Relaxed structures: Nb5WCo4

A uniaxial stress strained Nb5WCo4 along [001]. Positive strain is tensile. The atoms and the rest of the lattice relaxed, so that the only stress is the imposed one.

Nb5WCo4 (P4/mmm), relaxed in r2SCAN (our DFT code):
{"group": "P4/mmm", "cell": {"a": 3.202, "c": 14.248}, "sites": [["Co", "2h", 0.5, 0.5, 0.0952], ["Co", "2h", 0.5, 0.5, 0.2855], ["Nb", "1a", 0, 0, 0], ["Nb", "2g", 0, 0, 0.1886], ["Nb", "2g", 0, 0, 0.3896], ["W", "1d", 0.5, 0.5, 0.5]]}

Nb5WCo4 (P4/mmm), relaxed in SOGGA (VASP):
{"group": "P4/mmm", "cell": {"a": 3.166, "c": 14.171}, "sites": [["Co", "2h", 0.5, 0.5, 0.0954], ["Co", "2h", 0.5, 0.5, 0.2863], ["Nb", "1a", 0, 0, 0], ["Nb", "2g", 0, 0, 0.1895], ["Nb", "2g", 0, 0, 0.3896], ["W", "1d", 0.5, 0.5, 0.5]]}

Nb5WCo4 (P4/mmm), relaxed in HISS (our DFT code):
{"group": "P4/mmm", "cell": {"a": 3.183, "c": 14.206}, "sites": [["Co", "2h", 0.5, 0.5, 0.0951], ["Co", "2h", 0.5, 0.5, 0.2847], ["Nb", "1a", 0, 0, 0], ["Nb", "2g", 0, 0, 0.1853], ["Nb", "2g", 0, 0, 0.3891], ["W", "1d", 0.5, 0.5, 0.5]]}

Nb5WCo4 (P4/mmm), -0.75% uniaxial strain along [001], relaxed in r2SCAN (our DFT code):
{"group": "P4/mmm", "cell": {"a": 3.209, "c": 14.144}, "sites": [["Co", "2h", 0.5, 0.5, 0.0951], ["Co", "2h", 0.5, 0.5, 0.2855], ["Nb", "1a", 0, 0, 0], ["Nb", "2g", 0, 0, 0.1885], ["Nb", "2g", 0, 0, 0.3894], ["W", "1d", 0.5, 0.5, 0.5]]}

Nb5WCo4 (P4/mmm), -0.75% uniaxial strain along [001], relaxed in PBEsol (our DFT code):
{"group": "P4/mmm", "cell": {"a": 3.186, "c": 14.087}, "sites": [["Co", "2h", 0.5, 0.5, 0.0952], ["Co", "2h", 0.5, 0.5, 0.286], ["Nb", "1a", 0, 0, 0], ["Nb", "2g", 0, 0, 0.1893], ["Nb", "2g", 0, 0, 0.3895], ["W", "1d", 0.5, 0.5, 0.5]]}

Nb5WCo4 (P4/mmm), -0.75% uniaxial strain along [001], relaxed in SOGGA (VASP):
{"group": "P4/mmm", "cell": {"a": 3.174, "c": 14.065}, "sites": [["Co", "2h", 0.5, 0.5, 0.0953], ["Co", "2h", 0.5, 0.5, 0.2862], ["Nb", "1a", 0, 0, 0], ["Nb", "2g", 0, 0, 0.1894], ["Nb", "2g", 0, 0, 0.3894], ["W", "1d", 0.5, 0.5, 0.5]]}

Nb5WCo4 (P4/mmm), -0.75% uniaxial strain along [001], relaxed in HSE06 (our DFT code):
{"group": "P4/mmm", "cell": {"a": 3.2, "c": 14.035}, "sites": [["Co", "2h", 0.5, 0.5, 0.0949], ["Co", "2h", 0.5, 0.5, 0.2841], ["Nb", "1a", 0, 0, 0], ["Nb", "2g", 0, 0, 0.1864], ["Nb", "2g", 0, 0, 0.389], ["W", "1d", 0.5, 0.5, 0.5]]}

Nb5WCo4 (P4/mmm), -0.75% uniaxial strain along [001], relaxed in HISS (our DFT code):
{"group": "P4/mmm", "cell": {"a": 3.188, "c": 14.105}, "sites": [["Co", "2h", 0.5, 0.5, 0.0949], ["Co", "2h", 0.5, 0.5, 0.2846], ["Nb", "1a", 0, 0, 0], ["Nb", "2g", 0, 0, 0.1852], ["Nb", "2g", 0, 0, 0.3889], ["W", "1d", 0.5, 0.5, 0.5]]}

Nb5WCo4 (P4/mmm), +0.75% uniaxial strain along [001], relaxed in r2SCAN (our DFT code):
{"group": "P4/mmm", "cell": {"a": 3.195, "c": 14.357}, "sites": [["Co", "2h", 0.5, 0.5, 0.0953], ["Co", "2h", 0.5, 0.5, 0.2857], ["Nb", "1a", 0, 0, 0], ["Nb", "2g", 0, 0, 0.1888], ["Nb", "2g", 0, 0, 0.3898], ["W", "1d", 0.5, 0.5, 0.5]]}

Nb5WCo4 (P4/mmm), +0.75% uniaxial strain along [001], relaxed in PBEsol (our DFT code):
{"group": "P4/mmm", "cell": {"a": 3.172, "c": 14.3}, "sites": [["Co", "2h", 0.5, 0.5, 0.0955], ["Co", "2h", 0.5, 0.5, 0.2863], ["Nb", "1a", 0, 0, 0], ["Nb", "2g", 0, 0, 0.1896], ["Nb", "2g", 0, 0, 0.39], ["W", "1d", 0.5, 0.5, 0.5]]}

Nb5WCo4 (P4/mmm), +0.75% uniaxial strain along [001], relaxed in SOGGA (VASP):
{"group": "P4/mmm", "cell": {"a": 3.159, "c": 14.278}, "sites": [["Co", "2h", 0.5, 0.5, 0.0955], ["Co", "2h", 0.5, 0.5, 0.2865], ["Nb", "1a", 0, 0, 0], ["Nb", "2g", 0, 0, 0.1896], ["Nb", "2g", 0, 0, 0.3898], ["W", "1d", 0.5, 0.5, 0.5]]}

Nb5WCo4 (P4/mmm), +0.75% uniaxial strain along [001], relaxed in HSE06 (our DFT code):
{"group": "P4/mmm", "cell": {"a": 3.189, "c": 14.247}, "sites": [["Co", "2h", 0.5, 0.5, 0.0954], ["Co", "2h", 0.5, 0.5, 0.2843], ["Nb", "1a", 0, 0, 0], ["Nb", "2g", 0, 0, 0.1858], ["Nb", "2g", 0, 0, 0.3892], ["W", "1d", 0.5, 0.5, 0.5]]}

Nb5WCo4 (P4/mmm), +0.75% uniaxial strain along [001], relaxed in HISS (our DFT code):
{"group": "P4/mmm", "cell": {"a": 3.177, "c": 14.319}, "sites": [["Co", "2h", 0.5, 0.5, 0.0953], ["Co", "2h", 0.5, 0.5, 0.2849], ["Nb", "1a", 0, 0, 0], ["Nb", "2g", 0, 0, 0.1852], ["Nb", "2g", 0, 0, 0.3892], ["W", "1d", 0.5, 0.5, 0.5]]}

Nb5WCo4 (P4/mmm), +1.5% uniaxial strain along [001], relaxed in r2SCAN (our DFT code):
{"group": "P4/mmm", "cell": {"a": 3.188, "c": 14.464}, "sites": [["Co", "2h", 0.5, 0.5, 0.0955], ["Co", "2h", 0.5, 0.5, 0.2859], ["Nb", "1a", 0, 0, 0], ["Nb", "2g", 0, 0, 0.189], ["Nb", "2g", 0, 0, 0.3901], ["W", "1d", 0.5, 0.5, 0.5]]}

Nb5WCo4 (P4/mmm), +1.5% uniaxial strain along [001], relaxed in PBEsol (our DFT code):
{"group": "P4/mmm", "cell": {"a": 3.164, "c": 14.406}, "sites": [["Co", "2h", 0.5, 0.5, 0.0957], ["Co", "2h", 0.5, 0.5, 0.2865], ["Nb", "1a", 0, 0, 0], ["Nb", "2g", 0, 0, 0.1896], ["Nb", "2g", 0, 0, 0.3902], ["W", "1d", 0.5, 0.5, 0.5]]}

Nb5WCo4 (P4/mmm), +1.5% uniaxial strain along [001], relaxed in SOGGA (VASP):
{"group": "P4/mmm", "cell": {"a": 3.152, "c": 14.384}, "sites": [["Co", "2h", 0.5, 0.5, 0.0957], ["Co", "2h", 0.5, 0.5, 0.2867], ["Nb", "1a", 0, 0, 0], ["Nb", "2g", 0, 0, 0.1896], ["Nb", "2g", 0, 0, 0.39], ["W", "1d", 0.5, 0.5, 0.5]]}

Nb5WCo4 (P4/mmm), +1.5% uniaxial strain along [001], relaxed in HSE06 (our DFT code):
{"group": "P4/mmm", "cell": {"a": 3.183, "c": 14.353}, "sites": [["Co", "2h", 0.5, 0.5, 0.0955], ["Co", "2h", 0.5, 0.5, 0.2843], ["Nb", "1a", 0, 0, 0], ["Nb", "2g", 0, 0, 0.1857], ["Nb", "2g", 0, 0, 0.3893], ["W", "1d", 0.5, 0.5, 0.5]]}

Nb5WCo4 (P4/mmm), +1.5% uniaxial strain along [001], relaxed in HISS (our DFT code):
{"group": "P4/mmm", "cell": {"a": 3.172, "c": 14.425}, "sites": [["Co", "2h", 0.5, 0.5, 0.0954], ["Co", "2h", 0.5, 0.5, 0.285], ["Nb", "1a", 0, 0, 0], ["Nb", "2g", 0, 0, 0.1852], ["Nb", "2g", 0, 0, 0.3894], ["W", "1d", 0.5, 0.5, 0.5]]}

Nb5WCo4 (P4/mmm), +1.5% uniaxial strain along [001], other dimensions held, relaxed in r2SCAN (our DFT code):
{"group": "P4/mmm", "cell": {"a": 3.202, "c": 14.464}, "sites": [["Co", "2h", 0.5, 0.5, 0.0954], ["Co", "2h", 0.5, 0.5, 0.2857], ["Nb", "1a", 0, 0, 0], ["Nb", "2g", 0, 0, 0.1889], ["Nb", "2g", 0, 0, 0.3901], ["W", "1d", 0.5, 0.5, 0.5]]}

Nb5WCo4 (P4/mmm), +1.5% uniaxial strain along [001], other dimensions held, relaxed in PBEsol (our DFT code):
{"group": "P4/mmm", "cell": {"a": 3.179, "c": 14.406}, "sites": [["Co", "2h", 0.5, 0.5, 0.0956], ["Co", "2h", 0.5, 0.5, 0.2863], ["Nb", "1a", 0, 0, 0], ["Nb", "2g", 0, 0, 0.1896], ["Nb", "2g", 0, 0, 0.3902], ["W", "1d", 0.5, 0.5, 0.5]]}

Nb5WCo4 (P4/mmm), +1.5% uniaxial strain along [001], other dimensions held, relaxed in SOGGA (VASP):
{"group": "P4/mmm", "cell": {"a": 3.166, "c": 14.384}, "sites": [["Co", "2h", 0.5, 0.5, 0.0956], ["Co", "2h", 0.5, 0.5, 0.2865], ["Nb", "1a", 0, 0, 0], ["Nb", "2g", 0, 0, 0.1896], ["Nb", "2g", 0, 0, 0.39], ["W", "1d", 0.5, 0.5, 0.5]]}

Nb5WCo4 (P4/mmm), +1.5% uniaxial strain along [001], other dimensions held, relaxed in HSE06 (our DFT code):
{"group": "P4/mmm", "cell": {"a": 3.194, "c": 14.353}, "sites": [["Co", "2h", 0.5, 0.5, 0.0955], ["Co", "2h", 0.5, 0.5, 0.2842], ["Nb", "1a", 0, 0, 0], ["Nb", "2g", 0, 0, 0.1856], ["Nb", "2g", 0, 0, 0.3894], ["W", "1d", 0.5, 0.5, 0.5]]}

Nb5WCo4 (P4/mmm), +1.5% uniaxial strain along [001], other dimensions held, relaxed in HISS (our DFT code):
{"group": "P4/mmm", "cell": {"a": 3.182, "c": 14.425}, "sites": [["Co", "2h", 0.5, 0.5, 0.0954], ["Co", "2h", 0.5, 0.5, 0.2849], ["Nb", "1a", 0, 0, 0], ["Nb", "2g", 0, 0, 0.1851], ["Nb", "2g", 0, 0, 0.3895], ["W", "1d", 0.5, 0.5, 0.5]]}
